Relaxed structures: CrFe5Al4

In CrFe5Al4, every Cr atom was replaced by V or Mn. Each began in the structure of CrFe5Al4, and the atoms and the lattice relaxed within its symmetry.

CrFe5Al4 (P4/mmm), spin-polarized, relaxed in LDA:
{"group": "P4/mmm", "cell": {"a": 2.782, "c": 14.111}, "sites": [["Al", "2g", 0, 0, 0.2003], ["Al", "2g", 0, 0, 0.3993], ["Cr", "1a", 0, 0, 0], ["Fe", "1d", 0.5, 0.5, 0.5], ["Fe", "2h", 0.5, 0.5, 0.0933], ["Fe", "2h", 0.5, 0.5, 0.2988]]}

VFe5Al4 (P4/mmm), spin-polarized, relaxed in LDA:
{"group": "P4/mmm", "cell": {"a": 2.807, "c": 14.061}, "sites": [["Al", "2g", 0, 0, 0.2002], ["Al", "2g", 0, 0, 0.3997], ["Fe", "1d", 0.5, 0.5, 0.5], ["Fe", "2h", 0.5, 0.5, 0.0949], ["Fe", "2h", 0.5, 0.5, 0.2992], ["V", "1a", 0, 0, 0]]}

VFe5Al4 (P4/mmm), spin-polarized, relaxed in r2SCAN:
{"group": "P4/mmm", "cell": {"a": 2.841, "c": 14.51}, "sites": [["Al", "2g", 0, 0, 0.1972], ["Al", "2g", 0, 0, 0.3863], ["Fe", "1d", 0.5, 0.5, 0.5], ["Fe", "2h", 0.5, 0.5, 0.093], ["Fe", "2h", 0.5, 0.5, 0.2938], ["V", "1a", 0, 0, 0]]}

MnFe5Al4 (P4/mmm), spin-polarized, relaxed in LDA (doubtful):
{"group": "P4/mmm", "cell": {"a": 2.783, "c": 14.068}, "sites": [["Al", "2g", 0, 0, 0.1991], ["Al", "2g", 0, 0, 0.3991], ["Fe", "1d", 0.5, 0.5, 0.5], ["Fe", "2h", 0.5, 0.5, 0.0931], ["Fe", "2h", 0.5, 0.5, 0.2983], ["Mn", "1a", 0, 0, 0]]}

MnFe5Al4 (P4/mmm), spin-polarized, relaxed in r2SCAN (doubtful):
{"group": "P4/mmm", "cell": {"a": 2.93, "c": 14.037}, "sites": [["Al", "2g", 0, 0, 0.1962], ["Al", "2g", 0, 0, 0.3855], ["Fe", "1d", 0.5, 0.5, 0.5], ["Fe", "2h", 0.5, 0.5, 0.0896], ["Fe", "2h", 0.5, 0.5, 0.2912], ["Mn", "1a", 0, 0, 0]]}
